Relaxed structures: Ga2PAs

Hydrostatic pressure was applied to Ga2PAs. The atoms and the lattice relaxed at each pressure.

Ga2PAs (P3m1), at 1.5 GPa, relaxed in PBEsol (VASP):
{"group": "P3m1", "cell": {"a": 3.884, "c": 6.409}, "sites": [["As", "1c", "2/3", "1/3", 0.8729], ["Ga", "1b", "1/3", "2/3", 0.0082], ["Ga", "1c", "2/3", "1/3", 0.4923], ["P", "1b", "1/3", "2/3", 0.3747]]}

Ga2PAs (P3m1), at 3 GPa, relaxed in PBEsol (VASP):
{"group": "P3m1", "cell": {"a": 3.861, "c": 6.374}, "sites": [["As", "1c", "2/3", "1/3", 0.8726], ["Ga", "1b", "1/3", "2/3", 0.0083], ["Ga", "1c", "2/3", "1/3", 0.4923], ["P", "1b", "1/3", "2/3", 0.3747]]}

Ga2PAs (P3m1), at 4.5 GPa, relaxed in PBEsol (VASP):
{"group": "P3m1", "cell": {"a": 3.839, "c": 6.342}, "sites": [["As", "1c", "2/3", "1/3", 0.8724], ["Ga", "1b", "1/3", "2/3", 0.0085], ["Ga", "1c", "2/3", "1/3", 0.4923], ["P", "1b", "1/3", "2/3", 0.3748]]}
